Relaxed structures: Pt3Ni2

In Pt3Ni2, the spins of the Ni atoms were started parallel, alternating in sign from one plane of Ni to the next, or absent. Indices refer to the conventional cell of the ordered crystal (P-1). On the cubic axes of the simpler crystal in which Ni and Pt aren't told apart, (100) is of the type {111}. The atoms, the lattice and the sizes of the moments relaxed in each state.

Pt3Ni2 (P-1), spins ferromagnetic, relaxed in r2SCAN (our DFT code):
{"group": "P-1", "cell": {"a": 4.651, "b": 4.658, "c": 7.053, "alpha": 71.27, "beta": 71.5, "gamma": 81.31}, "sites": [["Ni", "2i", 0.2446, 0.2522, 0.2534], ["Ni", "2i", 0.2466, 0.6446, 0.4487], ["Pt", "2i", 0.2426, 0.054, 0.6356], ["Pt", "2i", 0.2503, 0.8474, 0.0576], ["Pt", "2i", 0.2602, 0.4598, 0.8361]]}

Pt3Ni2 (P-1), spins ferromagnetic, relaxed in PBEsol (VASP):
{"group": "P-1", "cell": {"a": 4.604, "b": 4.622, "c": 7.013, "alpha": 70.88, "beta": 71.49, "gamma": 80.83}, "sites": [["Ni", "2i", 0.2471, 0.2482, 0.2525], ["Ni", "2i", 0.248, 0.6477, 0.449], ["Pt", "2i", 0.2461, 0.0611, 0.6352], ["Pt", "2i", 0.2514, 0.8466, 0.0559], ["Pt", "2i", 0.2562, 0.4617, 0.838]]}

Pt3Ni2 (P-1), spins ferromagnetic, relaxed in HSE06 (our DFT code):
{"group": "P-1", "cell": {"a": 4.674, "b": 4.702, "c": 7.11, "alpha": 71.47, "beta": 71.65, "gamma": 81.54}, "sites": [["Ni", "2i", 0.2462, 0.2528, 0.2543], ["Ni", "2i", 0.2464, 0.6411, 0.451], ["Pt", "2i", 0.2414, 0.0471, 0.6377], ["Pt", "2i", 0.2476, 0.8507, 0.0574], ["Pt", "2i", 0.2601, 0.4552, 0.8385]]}

Pt3Ni2 (P-1), spins alternating (100) planes, relaxed in r2SCAN (our DFT code):
{"group": "P-1", "cell": {"a": 4.63, "b": 4.67, "c": 7.06, "alpha": 71.54, "beta": 71.24, "gamma": 81.14}, "sites": [["Ni", "2i", 0.2517, 0.2466, 0.2518], ["Ni", "2i", 0.3524, 0.7498, 0.5559], ["Pt", "2i", 0.0584, 0.2438, 0.6338], ["Pt", "2i", 0.1518, 0.7506, 0.9421], ["Pt", "2i", 0.4609, 0.2584, 0.8363]]}

Pt3Ni2 (P-1), spins alternating (100) planes, relaxed in PBEsol (VASP):
{"group": "P-1", "cell": {"a": 4.6, "b": 4.618, "c": 6.99, "alpha": 70.82, "beta": 71.49, "gamma": 81.08}, "sites": [["Ni", "2i", 0.2456, 0.2476, 0.2528], ["Ni", "2i", 0.2478, 0.6462, 0.449], ["Pt", "2i", 0.2481, 0.0608, 0.6355], ["Pt", "2i", 0.2509, 0.8471, 0.0564], ["Pt", "2i", 0.2568, 0.4625, 0.8382]]}

Pt3Ni2 (P-1), no spin, relaxed in r2SCAN (our DFT code):
{"group": "P-1", "cell": {"a": 4.621, "b": 4.649, "c": 7.01, "alpha": 70.83, "beta": 71.73, "gamma": 81.34}, "sites": [["Ni", "2i", 0.245, 0.2476, 0.2523], ["Ni", "2i", 0.248, 0.6442, 0.4492], ["Pt", "2i", 0.2479, 0.061, 0.6343], ["Pt", "2i", 0.2499, 0.8471, 0.0576], ["Pt", "2i", 0.2581, 0.4635, 0.8375]]}

Pt3Ni2 (P-1), no spin, relaxed in PBEsol (VASP):
{"group": "P-1", "cell": {"a": 4.6, "b": 4.618, "c": 6.99, "alpha": 70.82, "beta": 71.49, "gamma": 81.08}, "sites": [["Ni", "2i", 0.2456, 0.2476, 0.2528], ["Ni", "2i", 0.2478, 0.6462, 0.449], ["Pt", "2i", 0.2481, 0.0608, 0.6355], ["Pt", "2i", 0.2509, 0.8471, 0.0564], ["Pt", "2i", 0.2568, 0.4625, 0.8382]]}

Pt3Ni2 (P-1), no spin, relaxed in HSE06 (our DFT code):
{"group": "P-1", "cell": {"a": 4.616, "b": 4.706, "c": 6.911, "alpha": 109.64, "beta": 103.11, "gamma": 96.73}, "sites": [["Ni", "2i", 0.2389, 0.4993, 0.7466], ["Ni", "2i", 0.2412, 0.9073, 0.5466], ["Pt", "2i", 0.2418, 0.0901, 0.9374], ["Pt", "2i", 0.2552, 0.3056, 0.3641], ["Pt", "2i", 0.2686, 0.6946, 0.1593]]}
